Relaxed structures: BeCdSe2

Hydrostatic pressure was applied to BeCdSe2. The atoms and the lattice relaxed at each pressure.

BeCdSe2 (Cm), at 0.5 GPa, relaxed in r2SCAN:
{"group": "Cm", "cell": {"a": 13.03, "b": 3.902, "c": 7.045, "beta": 98.58}, "sites": [["Be", "2a", 0.2477, 0.5, 0.2426], ["Be", "2a", 0.4874, 0, 0.4712], ["Cd", "2a", 0.2379, 0, 0.7208], ["Cd", "2a", 0.4995, 0.5, 0.0008], ["Se", "2a", 0.1605, 0.5, 0.4945], ["Se", "2a", 0.2036, 0, 0.08], ["Se", "2a", 0.4216, 0.5, 0.3244], ["Se", "2a", 0.4412, 0, 0.7609]]}

BeCdSe2 (Cm), at 0.5 GPa, relaxed in PBEsol:
{"group": "Cm", "cell": {"a": 12.94, "b": 3.874, "c": 6.978, "beta": 98.62}, "sites": [["Be", "2a", 0.2476, 0.5, 0.2422], ["Be", "2a", 0.4873, 0, 0.4701], ["Cd", "2a", 0.2381, 0, 0.7211], ["Cd", "2a", 0.4997, 0.5, 0.0008], ["Se", "2a", 0.1605, 0.5, 0.4947], ["Se", "2a", 0.2037, 0, 0.0806], ["Se", "2a", 0.4216, 0.5, 0.3247], ["Se", "2a", 0.441, 0, 0.7609]]}

BeCdSe2 (Cm), at 1 GPa, relaxed in r2SCAN:
{"group": "Cm", "cell": {"a": 12.995, "b": 3.89, "c": 7.032, "beta": 98.56}, "sites": [["Be", "2a", 0.2477, 0.5, 0.2424], ["Be", "2a", 0.4873, 0, 0.4712], ["Cd", "2a", 0.2379, 0, 0.7207], ["Cd", "2a", 0.4995, 0.5, 0.0013], ["Se", "2a", 0.1605, 0.5, 0.4941], ["Se", "2a", 0.2038, 0, 0.0799], ["Se", "2a", 0.4215, 0.5, 0.3246], ["Se", "2a", 0.4413, 0, 0.7609]]}

BeCdSe2 (Cm), at 1 GPa, relaxed in PBEsol:
{"group": "Cm", "cell": {"a": 12.905, "b": 3.862, "c": 6.965, "beta": 98.6}, "sites": [["Be", "2a", 0.2476, 0.5, 0.242], ["Be", "2a", 0.4873, 0, 0.4701], ["Cd", "2a", 0.238, 0, 0.721], ["Cd", "2a", 0.4997, 0.5, 0.0014], ["Se", "2a", 0.1604, 0.5, 0.4943], ["Se", "2a", 0.2038, 0, 0.0805], ["Se", "2a", 0.4215, 0.5, 0.325], ["Se", "2a", 0.4412, 0, 0.761]]}

BeCdSe2 (Cm), at 1.5 GPa, relaxed in r2SCAN:
{"group": "Cm", "cell": {"a": 12.961, "b": 3.878, "c": 7.019, "beta": 98.54}, "sites": [["Be", "2a", 0.2476, 0.5, 0.2422], ["Be", "2a", 0.4873, 0, 0.4711], ["Cd", "2a", 0.2379, 0, 0.7207], ["Cd", "2a", 0.4995, 0.5, 0.0018], ["Se", "2a", 0.1604, 0.5, 0.4937], ["Se", "2a", 0.2039, 0, 0.0798], ["Se", "2a", 0.4215, 0.5, 0.3249], ["Se", "2a", 0.4414, 0, 0.761]]}

BeCdSe2 (Cm), at 1.5 GPa, relaxed in PBEsol:
{"group": "Cm", "cell": {"a": 12.872, "b": 3.85, "c": 6.953, "beta": 98.58}, "sites": [["Be", "2a", 0.2476, 0.5, 0.2418], ["Be", "2a", 0.4872, 0, 0.4701], ["Cd", "2a", 0.238, 0, 0.7209], ["Cd", "2a", 0.4997, 0.5, 0.0019], ["Se", "2a", 0.1603, 0.5, 0.4938], ["Se", "2a", 0.2039, 0, 0.0803], ["Se", "2a", 0.4214, 0.5, 0.3254], ["Se", "2a", 0.4413, 0, 0.7611]]}
